Relaxed structures: TiTe

In TiTe, every Ti atom was replaced by Zr, Sn or Hf. Each began in the structure of TiTe, and the atoms and the lattice relaxed within its symmetry.

SnTe (Pnma), relaxed in r2SCAN:
{"group": "Pnma", "cell": {"a": 9.021, "b": 4.42, "c": 6.632}, "sites": [["Sn", "4c", 0.1134, 0.25, 0.1817], ["Te", "4c", 0.1661, 0.25, 0.6241]]}

HfTe (Pnma), relaxed in r2SCAN:
{"group": "Pnma", "cell": {"a": 7.474, "b": 3.724, "c": 6.877}, "sites": [["Hf", "4c", 0.0089, 0.25, 0.1838], ["Te", "4c", 0.205, 0.25, 0.5735]]}

ZrTe (Pnma), held on the lattice of TiTe, relaxed in r2SCAN:
{"group": "Pnma", "cell": {"a": 6.791, "b": 3.782, "c": 6.718}, "sites": [["Te", "4c", 0.1994, 0.25, 0.5777], ["Zr", "4c", 0.0102, 0.25, 0.1874]]}

ZrTe (Pnma), held on the lattice of TiTe, relaxed in PBEsol:
{"group": "Pnma", "cell": {"a": 6.723, "b": 3.68, "c": 6.661}, "sites": [["Te", "4c", 0.1975, 0.25, 0.5736], ["Zr", "4c", 0.0107, 0.25, 0.1875]]}
